Relaxed structures: Ga3Al3NAs5

One point defect at a time was put into Ga3Al3NAs5: Ga-on-Al antisite (next to 1 N); N-on-Ga antisite (site 1 of 3); Ga vacancy (site 3 of 3). The perfect cell has 24 atoms. Its lattice was held, and the atoms relaxed.

Ga3Al3NAs5 (Pm), relaxed in r2SCAN:
{"group": "Pm", "cell": {"a": 5.397, "b": 3.853, "c": 11.717, "beta": 90.15}, "sites": [["Al", "1a", 0.0164, 0, 0.9933], ["Al", "1a", 0.9198, 0, 0.665], ["Al", "1b", 0.5236, 0.5, 0.5335], ["As", "1a", 0.242, 0, 0.8152], ["As", "1a", 0.2466, 0, 0.5183], ["As", "1a", 0.2554, 0, 0.1671], ["As", "1b", 0.7501, 0.5, 0.986], ["As", "1b", 0.7509, 0.5, 0.3477], ["Ga", "1a", 0.0186, 0, 0.3404], ["Ga", "1b", 0.5176, 0.5, 0.8022], ["Ga", "1b", 0.5184, 0.5, 0.1674], ["N", "1b", 0.7403, 0.5, 0.6638]]}

Ga3Al3NAs5 (Pm), relaxed in r2SCAN+D3(BJ):
{"group": "Pm", "cell": {"a": 5.37, "b": 3.833, "c": 11.67, "beta": 90.14}, "sites": [["Al", "1a", 0.0168, 0, 0.9933], ["Al", "1a", 0.9187, 0, 0.6651], ["Al", "1b", 0.5237, 0.5, 0.5334], ["As", "1a", 0.2418, 0, 0.815], ["As", "1a", 0.2464, 0, 0.5185], ["As", "1a", 0.2553, 0, 0.1671], ["As", "1b", 0.7498, 0.5, 0.9859], ["As", "1b", 0.7506, 0.5, 0.3478], ["Ga", "1a", 0.019, 0, 0.3405], ["Ga", "1b", 0.5176, 0.5, 0.8023], ["Ga", "1b", 0.519, 0.5, 0.1674], ["N", "1b", 0.7413, 0.5, 0.6638]]}

A neutral Ga-on-Al antisite (next to 1 N) in Ga3Al3NAs5 (Pm), 24-atom cell, relaxed in r2SCAN (doubtful: the result may have an error that comes from the set-up or the analysis):
24
Lattice="-5.3975 3.8526 -0.0069 5.3975 3.8526 0.0069 -0.0148 -3.8526 -11.7167" pbc="T T T"
As -1.391 -0.002 -9.762
As 4.007 0.002 -9.755
Ga -2.807 1.926 -9.766
Ga 2.585 1.926 -9.751
Ga -0.11 0.002 -7.73
As -4.067 1.926 -7.657
Ga -0.11 3.85 -7.73
As 1.333 1.926 -7.641
As -1.328 -0.021 -5.646
As -1.328 3.874 -5.646
Ga -2.79 1.926 -5.511
Al 2.548 1.926 -5.46
Al 0.432 -0.021 -3.914
N -4.028 1.926 -3.913
N 1.394 1.926 -3.933
Al 0.432 3.874 -3.914
Ga -2.801 1.926 -2.318
Ga 2.6 1.926 -2.314
As -1.314 3.851 -2.166
As 4.084 3.854 -2.159
As 1.347 1.926 -0.164
As 1.346 5.779 -0.156
Al -0.09 3.852 -0.08
Al 5.307 3.853 -0.073

A neutral Ga-on-Al antisite (next to 1 N) in Ga3Al3NAs5 (Pm), 24-atom cell, relaxed in PBEsol (doubtful: the result may have an error that comes from the set-up or the analysis):
24
Lattice="-5.3827 3.8462 -0.0067 5.3827 3.8462 0.0067 -0.0141 -3.8462 -11.7162" pbc="T T T"
As -1.388 -0.003 -9.758
As 3.994 0.003 -9.751
Ga -2.81 1.923 -9.765
Ga 2.566 1.923 -9.754
Ga -0.118 0.002 -7.723
Ga -0.118 3.844 -7.723
As -4.054 1.923 -7.649
As 1.332 1.923 -7.636
As -1.32 -0.02 -5.633
As -1.32 3.866 -5.633
Ga -2.784 1.923 -5.503
Al 2.54 1.923 -5.453
Al 0.46 -0.016 -3.913
N -4.02 1.923 -3.913
N 1.38 1.923 -3.928
Al 0.46 3.863 -3.913
Ga -2.794 1.923 -2.327
Ga 2.592 1.923 -2.322
As -1.309 3.845 -2.181
As 4.074 3.848 -2.174
As 1.348 1.923 -0.171
As 1.346 5.769 -0.166
Al -0.099 3.846 -0.086
Al 5.283 3.847 -0.079

A neutral Ga-on-Al antisite (next to 1 N) in Ga3Al3NAs5 (Pm), 24-atom cell, relaxed in r2SCAN+D3(BJ) (doubtful: the result may have an error that comes from the set-up or the analysis):
24
Lattice="-5.3701 3.8334 -0.0067 5.3701 3.8334 0.0067 -0.0142 -3.8334 -11.6695" pbc="T T T"
As -1.383 -0.002 -9.722
As 3.987 0.002 -9.716
Ga -2.795 1.917 -9.726
Ga 2.568 1.917 -9.712
Ga -0.112 0.003 -7.698
Ga -0.112 3.831 -7.698
As -4.045 1.917 -7.626
As 1.329 1.917 -7.609
As -1.32 -0.021 -5.62
As -1.32 3.854 -5.62
Ga -2.777 1.917 -5.49
Al 2.536 1.917 -5.439
Al 0.436 -0.019 -3.898
N -4.012 1.917 -3.897
N 1.381 1.917 -3.917
Al 0.436 3.852 -3.898
Ga -2.787 1.917 -2.309
Ga 2.587 1.917 -2.304
As -1.306 3.832 -2.16
As 4.064 3.835 -2.154
As 1.342 1.917 -0.165
As 1.341 5.75 -0.157
Al -0.092 3.833 -0.08
Al 5.278 3.834 -0.074

A neutral N-on-Ga antisite (site 1 of 3) in Ga3Al3NAs5 (Pm), 24-atom cell, relaxed in r2SCAN:
24
Lattice="-5.3975 3.8526 -0.0069 5.3975 3.8526 0.0069 -0.0148 -3.8526 -11.7167" pbc="T T T"
Al 5.316 0 -11.634
As -1.385 0 -9.792
Ga -2.81 1.921 -9.677
Ga 2.588 1.932 -9.671
As 4.076 0 -9.464
Ga -0.145 0 -7.724
As -4.234 1.77 -7.656
N -0.138 3.853 -7.72
As 1.164 2.083 -7.65
As -1.285 3.853 -5.885
As -1.342 0 -5.61
Al -2.846 1.919 -5.542
Al 2.551 1.933 -5.535
N 1.423 1.897 -3.972
N -3.975 1.955 -3.979
Al 0.438 3.853 -4.048
Al 0.455 0 -3.904
Ga -2.778 1.919 -2.341
Ga 2.619 1.933 -2.334
As -1.283 3.853 -2.262
As 4.128 3.853 -2.078
As 1.384 1.933 -0.137
Al -0.071 3.853 -0.128
As 1.384 5.773 -0.137

A neutral N-on-Ga antisite (site 1 of 3) in Ga3Al3NAs5 (Pm), 24-atom cell, relaxed in PBEsol:
24
Lattice="-5.3827 3.8462 -0.0067 5.3827 3.8462 0.0067 -0.0141 -3.8462 -11.7162" pbc="T T T"
Al 5.291 0 -11.616
As -1.379 0 -9.792
Ga -2.819 1.913 -9.675
Ga 2.564 1.934 -9.668
As 4.051 0 -9.435
Ga -0.15 0 -7.713
N -0.152 3.846 -7.713
As -4.241 1.749 -7.649
As 1.142 2.098 -7.642
As -1.267 3.846 -5.899
As -1.331 0 -5.588
Al -2.839 1.917 -5.541
Al 2.544 1.929 -5.535
Al 0.479 3.846 -4.064
N 1.417 1.892 -3.97
N -3.966 1.955 -3.977
Al 0.485 0 -3.894
Ga -2.766 1.915 -2.351
Ga 2.616 1.931 -2.345
As -1.272 3.846 -2.295
As 4.124 3.846 -2.076
As 1.387 1.928 -0.144
Al -0.078 3.846 -0.144
As 1.387 5.765 -0.144

A neutral N-on-Ga antisite (site 1 of 3) in Ga3Al3NAs5 (Pm), 24-atom cell, relaxed in r2SCAN+D3(BJ):
24
Lattice="-5.3701 3.8334 -0.0067 5.3701 3.8334 0.0067 -0.0142 -3.8334 -11.6695" pbc="T T T"
Al 5.287 0 -11.583
As -1.377 0 -9.752
Ga -2.798 1.912 -9.639
Ga 2.572 1.921 -9.632
As 4.056 0 -9.422
Ga -0.143 0 -7.691
N -0.138 3.833 -7.689
As -4.212 1.758 -7.625
As 1.158 2.075 -7.618
As -1.279 3.833 -5.861
As -1.332 0 -5.585
Al -2.832 1.91 -5.522
Al 2.538 1.923 -5.515
N -3.959 1.942 -3.963
N 1.411 1.891 -3.956
Al 0.442 3.833 -4.034
Al 0.457 0 -3.886
Ga -2.764 1.909 -2.331
Ga 2.606 1.925 -2.325
As -1.275 3.833 -2.258
As 4.11 3.833 -2.068
As 1.38 1.923 -0.138
Al -0.074 3.833 -0.129
As 1.38 5.744 -0.138

A neutral Ga vacancy (site 3 of 3) in Ga3Al3NAs5 (Pm), 24-atom cell, relaxed in r2SCAN:
23
Lattice="-5.3975 3.8526 -0.0069 5.3975 3.8526 0.0069 -0.0148 -3.8526 -11.7167" pbc="T T T"
As -1.545 0.155 -9.752
Ga 2.597 1.926 -9.755
As 3.853 -0.155 -9.745
Ga -0.104 -0.03 -7.805
As -3.918 1.926 -7.801
Ga -0.104 3.883 -7.805
As 1.331 1.926 -7.638
As -1.311 -0.001 -5.664
As -1.311 3.854 -5.664
Al -2.871 1.926 -5.516
Al 2.575 1.926 -5.453
Al 0.444 0.001 -3.923
N -3.992 1.926 -3.947
N 1.394 1.926 -3.942
Al 0.444 3.851 -3.923
Ga -2.784 1.926 -2.324
Ga 2.523 1.926 -2.251
As -1.292 3.863 -2.154
As 4.105 3.843 -2.147
As 1.335 5.779 -0.164
As 1.487 1.926 -0.003
Al -0.09 3.818 -0.015
Al 5.308 3.888 -0.008

A neutral Ga vacancy (site 3 of 3) in Ga3Al3NAs5 (Pm), 24-atom cell, relaxed in PBEsol:
23
Lattice="-5.3827 3.8462 -0.0067 5.3827 3.8462 0.0067 -0.0141 -3.8462 -11.7162" pbc="T T T"
As 1.486 -1.923 -11.655
Al -0.124 -0.036 -11.699
Al 5.259 0.036 -11.692
Ga 2.65 1.923 -9.761
As 3.766 -0.274 -9.74
As -1.617 0.274 -9.747
As -3.886 1.923 -7.872
Ga -0.112 -0.029 -7.837
Ga -0.112 3.875 -7.837
As 1.347 1.923 -7.641
As -1.292 0.002 -5.667
As -1.292 3.845 -5.667
Al -2.869 1.923 -5.542
Al 2.572 1.923 -5.434
N -3.986 1.923 -3.961
Al 0.473 0 -3.921
N 1.386 1.923 -3.92
Al 0.473 3.846 -3.921
Ga -2.776 1.923 -2.34
Ga 2.508 1.923 -2.224
As -1.283 3.86 -2.155
As 4.1 3.833 -2.149
As 1.342 5.769 -0.165

A neutral Ga vacancy (site 3 of 3) in Ga3Al3NAs5 (Pm), 24-atom cell, relaxed in r2SCAN+D3(BJ):
23
Lattice="-5.3701 3.8334 -0.0067 5.3701 3.8334 0.0067 -0.0142 -3.8334 -11.6695" pbc="T T T"
As 1.468 -1.917 -11.649
As 3.81 -0.188 -9.704
As -1.56 0.188 -9.711
Ga 2.599 1.917 -9.718
Ga -0.106 -0.028 -7.784
As -3.89 1.917 -7.794
Ga -0.106 3.862 -7.784
As 1.332 1.917 -7.609
As -1.298 -0.002 -5.643
As -1.298 3.835 -5.643
Al -2.855 1.917 -5.506
Al 2.564 1.917 -5.429
Al 0.448 0.001 -3.906
N -3.974 1.917 -3.938
N 1.384 1.917 -3.92
Al 0.448 3.833 -3.906
Ga -2.769 1.917 -2.317
Ga 2.508 1.917 -2.229
As -1.283 3.844 -2.144
As 4.087 3.823 -2.137
As 1.332 5.75 -0.164
Al -0.096 3.8 -0.004
Al 5.274 3.867 0.003
